Computed properties of In2GaBSb2P2 (Pmm2)

This crystal was built from In2GaBSb4 (Pmm2; itself made from InGaSb2 by substitution) by replacing 50% of the Sb by P in an ordered pattern.

Method
Our DFT code relaxed the cell in r2SCAN, with our DFT code's soft PAW datasets, plane waves to 500 eV, Gaussian smearing of 0.1 eV. A copy was also relaxed with the hybrid HSE06 (our DFT code), PBEsol (our DFT code) and the machine-learned potential PET-OMAD-S.

Computing times, on virtual CPUs of a shared Intel Xeon server
Method | k-points | One run
r2SCAN (our DFT code) | 9×5×6 | 2.4 min on 1 CPU
PBEsol (our DFT code) | 9×5×6 | 1.7 min on 1 CPU
r2SCAN+SOC (our DFT code) | 9×5×6 | 4.2 min on 2 CPUs
r2SCAN-L (VASP) | 9×5×6 | not given
HSE06 (our DFT code) | 9×5×6 | 1.9 min on 8 CPUs
PET-OMAD-S | n/a | under 1 s on 1 CPU
One run is the wall time to compute the 8-atom cell from scratch, at fixed geometry with those k-points, plus any analysis of its bands, orbitals and charges, which differs between methods.

The formation energy's elemental references include orthorhombic P. HSE06 tends to make a metal's bands too wide and its moments too large, so a GGA is often nearer to measurement. The density of states is a broadened average over interpolated bands, and can be 20% or more from the value at the Fermi level itself.

Properties
Property | r2SCAN | HSE06 | PBEsol | PET-OMAD-S
Formation energy (eV/atom) | 0.000 | 0.023 | 0.096 | 0.074
Volume per atom (Å³) | 24.35 | 24.26 | 23.85 | 23.60
Bulk modulus (GPa) | n/a | n/a | n/a | 64
Density of states within 0.4 eV of E_F (states/eV per atom) | 0.13 | 0.08 | 0.16 | n/a

It has no band gap in r2SCAN. It has none in HSE06 either.

Stability
At 0 K, r2SCAN finds it unstable, with imaginary vibration at the zone centre (down to 177i cm⁻¹). Its r2SCAN energy of mixing from In2GaBSb4 and In2GaBP4 in the Pmm2 structure is +85 meV/atom.

Structure
The crystal is orthorhombic (Pmm2). Its primitive cell in POSCAR format:
In2GaBSb2P2
1.0
3.9805 0 0
0 8.2214 0
0 0 5.9534
B Ga In P Sb
1 1 2 2 2
Direct
0 0.5 0.986
0 0 0.9707
0.5 0.2674 0.5319
0.5 0.7326 0.5319
0.5 0 0.7478
0.5 0.5 0.8155
0 0.2727 0.2081
0 0.7273 0.2081